Computed properties of PtZn4Ag4 (Cm)

PtZn4Ag4 was built from PtAu8 (I4/mmm) by replacing Au by Zn, then replacing 50% of the Zn by Ag in an ordered pattern.

The geometry is from r2SCAN (our DFT code, 500 eV cutoff) under symmetry constraints. Values from the hybrid HSE06 (our DFT code), PBEsol (our DFT code) and the machine-learned potential PET-OMat-S follow a separate relaxation.

Computing times, on virtual CPUs of a shared AMD EPYC server
Method | k-points | One run
r2SCAN (our DFT code) | 9×9×9 | 3.3 min on 2 CPUs
r2SCAN (GPAW) | 9×9×9 | not given
PBEsol (our DFT code) | 9×9×9 | 4.1 min on 1 CPU
r2SCAN+D3(BJ)+SOC (our DFT code) | 9×9×9 | 4.6 min on 6 CPUs
HSE06 (our DFT code) | 9×9×9 | 2.4 min on 16 CPUs
HISS (our DFT code) | 9×9×9 | 2.3 min on 16 CPUs
PET-OMat-S | n/a | under 1 s on 1 CPU
One run is the wall time to compute the 9-atom cell from scratch, at fixed geometry with those k-points, plus any analysis of its bands, orbitals and charges, which differs between methods.

The cell's proportions changed by 26% as it relaxed. HSE06 tends to make a metal's bands too wide and its moments too large, so a GGA is often nearer to measurement. The density of states is a broadened average over interpolated bands, and can be 20% or more from the value at the Fermi level itself.

Property | r2SCAN | HSE06 | PBEsol | PET-OMat-S
Formation energy (eV/atom) | −0.118 | −0.156 | −0.127 | −0.131
Volume per atom (Å³) | 15.59 | 16.02 | 15.22 | 16.19
Bulk modulus (GPa) | n/a | n/a | n/a | 91
Density of states within 0.4 eV of E_F (states/eV per atom) | 0.27 | 0.24 | 0.28 | n/a

It has no band gap in r2SCAN. It has none in HSE06 or HISS either.

At 0 K, PET-OMat-S finds no imaginary vibration in a supercell of 72 atoms.

The crystal is monoclinic (Cm). Its primitive cell in extended XYZ format, in Å:
9
Lattice="-3.6438 3.6034 2.1258 3.6438 -3.6034 2.1258 4.5741 4.5358 -2.1258" pbc="T T T"
Pt 8.039 0.992 0
Ag 3.073 2.936 0
Ag 1.636 1.497 2.126
Ag 5.854 3.179 0
Ag 3.951 -0.622 2.126
Zn -1.034 1.133 2.126
Zn -1.179 3.789 2.126
Zn 1.739 4.175 2.126
Zn 0.791 5.601 0